Computed properties of Pb2Si2CGe3 (Cmm2)

This crystal was built from Sn2Si2CGe3 (Cmm2; itself made from SiGe by substitution) by replacing Sn by Pb.

We optimised the atoms and lattice with plane-wave LDA in GPAW, keeping the symmetry. We then ran r2SCAN (VASP) on the result. For comparison we relaxed it with the machine-learned potential SevenNet-l3i5.

Computing times, on virtual CPUs of a shared server
Method | k-points | One run
LDA (GPAW) | 5×5×6 | 4.2 min on 8 CPUs
r2SCAN (VASP) | 5×5×6 | not given
SevenNet-l3i5 | n/a | 1.1 s on 1 CPU
One run is the wall time to compute the 16-atom cell from scratch, at fixed geometry with those k-points, plus any analysis of its bands, orbitals and charges, which differs between methods.

The density of states is a broadened average over interpolated bands, and can be 20% or more from the value at the Fermi level itself. The formation energy's elemental references include diamond-cubic C.

Property | LDA | SevenNet-l3i5 | r2SCAN
Formation energy (eV/atom) | 0.440 | 0.413 | n/a
Volume per atom (Å³) | 21.90 | 23.65 | n/a
Bulk modulus (GPa) | n/a | 57 | n/a
Density of states within 0.4 eV of E_F (states/eV per atom) | 0.10 | n/a | 0.06

It has no band gap in LDA.

At 0 K, SevenNet-l3i5 finds no imaginary vibration in a supercell of 32 atoms. In LDA it is unstable against its elements.

data_Pb2Si2CGe3
_symmetry_space_group_name_H-M 'Cmm2'
_symmetry_Int_Tables_number 35
_cell_length_a 7.95
_cell_length_b 15.724
_cell_length_c 5.606
_cell_angle_alpha 90
_cell_angle_beta 90
_cell_angle_gamma 90
loop_
_atom_site_label
_atom_site_fract_x
_atom_site_fract_y
_atom_site_fract_z
C1 0 0 0.6781
C2 0 0.5 0.7477
Si1 0.25 0.25 0.0218
Si2 0 0.1068 0.5246
Ge1 0.2279 0.126 0.2539
Ge2 0 0.2381 0.7773
Pb1 0.2421 0 0.94
Pb2 0 0.3827 0.5156